Monoclinic Sn4Ge4SeS3Te4 from first principles

Sn4Ge4SeS3Te4 was derived from SnGeSTe (Pm; itself made from GeTe by substitution) by replacing 25% of the S by Se in an ordered pattern.

Structure relaxed by r2SCAN+rVV10 in the program VASP. Also run on that structure: the hybrid HSE06 (VASP). Relaxed separately: rev-vdW-DF2 (VASP).

Computing times, on virtual CPUs of a shared AMD EPYC server
Method | k-points | One run
r2SCAN+rVV10 (VASP) | 4×4×4 | 3.4 min on 16 CPUs
rev-vdW-DF2 (VASP) | 4×4×4 | 4.8 min on 12 CPUs
HSE06 (VASP) | 3×3×3 | 21 min on 16 CPUs
One run is the wall time to compute the 16-atom cell from scratch, at fixed geometry with those k-points, plus any analysis of its bands, orbitals and charges, which differs between methods.

Spin-orbit coupling is left out of the properties listed below, though the crystal holds Te. The formation energy's elemental references include the S8 molecule.

The crystal is monoclinic (Cm). Its primitive cell in fractional coordinates:
a, b, c = 6.201, 6.201, 11.996 Å; α, β, γ = 77.72°, 76.84°, 98.51°
Se 0.9198 0.919 0.6612
S 0.4251 0.4079 0.6671
S 0.8468 0.3059 0.8517
S 0.3424 0.8015 0.8517
Ge 0.3587 0.7566 0.3847
Ge 0.8594 0.2568 0.3839
Ge 0.2465 0.3841 0.8694
Ge 0.7371 0.8869 0.876
Sn 0.8739 0.4853 0.6278
Sn 0.3868 0.9983 0.6278
Sn 0.9963 0.9075 0.0945
Sn 0.4979 0.4092 0.0945
Te 0.4362 0.9192 0.1446
Te 0.9387 0.4172 0.1441
Te 0.318 0.3231 0.3604
Te 0.8165 0.8216 0.3604

Band gap (eV): r2SCAN+rVV10 gives 0.62, HSE06 gives 0.82, rev-vdW-DF2 gives 0.32
Formation energy (eV/atom): r2SCAN+rVV10 gives −0.242, rev-vdW-DF2 gives −0.283
Volume per atom (Å³): r2SCAN+rVV10 gives 26.84, rev-vdW-DF2 gives 26.74
Harmonic-mean electron mass (m_e): r2SCAN+rVV10 gives 0.291

In r2SCAN+rVV10 the gap is nearly direct in this ordered cell; the valence edge is mainly Te p.

Its r2SCAN+rVV10 energy of mixing from SnGeSTe and SnGeSeTe in the Pm structure is +3 meV/atom.